Relaxed structures: TiNiCo2

In TiNiCo2, every Ti atom was replaced by Nb or Ta. Each began in the structure of TiNiCo2, and the atoms and the lattice relaxed within its symmetry.

TaNiCo2 (P4/mmm), spin-polarized, relaxed in PBEsol (VASP):
{"group": "P4/mmm", "cell": {"a": 3.644, "c": 3.514}, "sites": [["Co", "2e", 0, 0.5, 0.5], ["Ni", "1c", 0.5, 0.5, 0], ["Ta", "1a", 0, 0, 0]]}
